Relaxed structures: Pt

In pure Pt, one Pt atom in 27 was replaced by Zn, Pd or Ag. All runs used one cell of 27 atoms, in which the atoms and the lattice relaxed.

Zn substituting for Pt in Pt (Fm-3m), 1 in 27, relaxed in r2SCAN (VASP):
{"group": "Fm-3m", "cell": {"a": 11.813}, "sites": [["Pt", "24e", 0, 0, 0.333], ["Pt", "32f", 0.1667, 0.1667, 0.3333], ["Pt", "48h", 0, 0.1648, 0.1648], ["Zn", "4a", 0, 0, 0]]}

Pd substituting for Pt in Pt (Fm-3m), 1 in 27, relaxed in PBEsol (Quantum ESPRESSO):
{"group": "Fm-3m", "cell": {"a": 11.739}, "sites": [["Pd", "4a", 0, 0, 0], ["Pt", "24e", 0, 0, 0.333], ["Pt", "32f", 0.1667, 0.1667, 0.3333], ["Pt", "48h", 0, 0.1664, 0.1664]]}

Ag substituting for Pt in Pt (Fm-3m), 1 in 27, relaxed in r2SCAN (VASP):
{"group": "Fm-3m", "cell": {"a": 11.842}, "sites": [["Ag", "4a", 0, 0, 0], ["Pt", "24e", 0, 0, 0.3328], ["Pt", "32f", 0.1667, 0.1667, 0.3333], ["Pt", "48h", 0, 0.1666, 0.1666]]}

Ag substituting for Pt in Pt (Fm-3m), 1 in 27, relaxed in PBEsol (Quantum ESPRESSO):
{"group": "Fm-3m", "cell": {"a": 11.754}, "sites": [["Ag", "4a", 0, 0, 0], ["Pt", "24e", 0, 0, 0.3328], ["Pt", "32f", 0.1667, 0.1667, 0.3333], ["Pt", "48h", 0, 0.1666, 0.1666]]}
